Crystal record: ErCrC4 (Pbam)

The starting structure is that of TmAlB4 (Pbam), with Tm replaced by Er, Al replaced by Cr, and B replaced by C.

Method
VASP relaxed the atoms and the lattice in PBE, with PBE PAW potentials (C, Cr_pv, Er_3), a 520 eV cutoff, Gaussian smearing of 0.1 eV and 4×2×9 k-points along the computed cell's own vectors. The spins are collinear and spin–orbit coupling is left out, so no moment has an orbital part. An atom's moment is the part within a sphere round it, so the atoms' moments needn't add up to the cell's. In a test, such moments on V to Ni lay typically 0.2 to 0.4 μB from measured ordered moments. In a test, a search of spin orders like the one below ended with antiparallel spins for three in four known antiferromagnets, and with parallel ones for seven in eight ferromagnets.

Computing times, on virtual CPUs of a shared Intel Xeon server
Method | k-points | Work | Runs | Total CPU time
PBE (VASP) | 4×2×9 | 1 cell of 24 atoms, relaxed | 8 | 4.8 h
A total includes any relaxation, mostly from another method's geometry, and further runs for band edges, spin states, other properties or references, whose cells and meshes can differ.

A machine-learned potential finds that the relaxed structure, once disturbed, distorts and gains about 197 meV per atom or more. The atoms moved far, or the cell changed much in shape, as it relaxed. So its bonds may not be those of the starting structure. The 4f electrons of Er are frozen in the core, as in Er³⁺, so no computed moment includes theirs. By Hund's rules the free ion has 9 μB, from spin and orbit together, and a crystal's field can lower that. The PBE formation energy is against the pure elements, each relaxed by the same method, and has no fitted corrections. In a test on known compounds, such values lay typically 0.05 eV per atom from measured enthalpies, and over 0.18 in one case of ten.

Structure
The crystal is orthorhombic (Pbam). Its 24-atom cell in JSON:
{"lattice_angstrom": [[6.7834, 0.0, 0.0], [0.0, 11.7552, 0.0], [0.0, 0.0, 3.1122]], "species": ["C", "C", "C", "C", "C", "C", "C", "C", "C", "C", "C", "C", "C", "C", "C", "C", "Cr", "Cr", "Cr", "Cr", "Er", "Er", "Er", "Er"], "fractional": [[0.8351, 0.2376, 0.5], [0.1649, 0.7624, 0.5], [0.3351, 0.2624, 0.5], [0.6649, 0.7376, 0.5], [0.8909, 0.1166, 0.5], [0.1091, 0.8834, 0.5], [0.3909, 0.3834, 0.5], [0.6091, 0.6166, 0.5], [0.9512, 0.4497, 0.5], [0.0488, 0.5503, 0.5], [0.4512, 0.0503, 0.5], [0.5488, 0.9497, 0.5], [0.9728, 0.3325, 0.5], [0.0272, 0.6675, 0.5], [0.4728, 0.1675, 0.5], [0.5272, 0.8325, 0.5], [0.7015, 0.1418, 0.0], [0.2985, 0.8582, 0.0], [0.2015, 0.3582, 0.0], [0.7985, 0.6418, 0.0], [0.6585, 0.3847, 0.0], [0.3415, 0.6153, 0.0], [0.1585, 0.1153, 0.0], [0.8415, 0.8847, 0.0]]}

Spin moments in μB, without the 4f electrons of Er, in the same order of atoms:
PBE: −0.02 −0.02 −0.02 −0.02 −0.03 −0.03 −0.03 −0.03 −0.01 −0.01 −0.01 −0.01 −0.02 −0.02 −0.02 −0.02 1.47 1.47 1.47 1.47 −0.01 −0.01 −0.01 −0.01

Results
Net spin moment of the 24-atom cell, without the 4f electrons of Er: PBE gives 5.60 μB
Formation energy: PBE gives 0.403 eV/atom
Volume: PBE gives 10.34 Å³ per atom

In PBE the state given has parallel spins, and no gap or one of under 0.1 eV. Its spins started with sizes of 3 μB on Cr. The crystal was first relaxed from a start with parallel spins, and two other patterns of signs were then tried at that geometry. The first state is the one given. The nearest other had antiparallel spins that cancel, and lay 12 meV per atom of Cr above it. An order that wasn't tried may lie lower. The relaxation kept the symmetry of the atoms and their starting spins. Any distortions of under 0.02 Å were then averaged out.

As the formation energy is positive, the crystal is unstable against its elements in this method.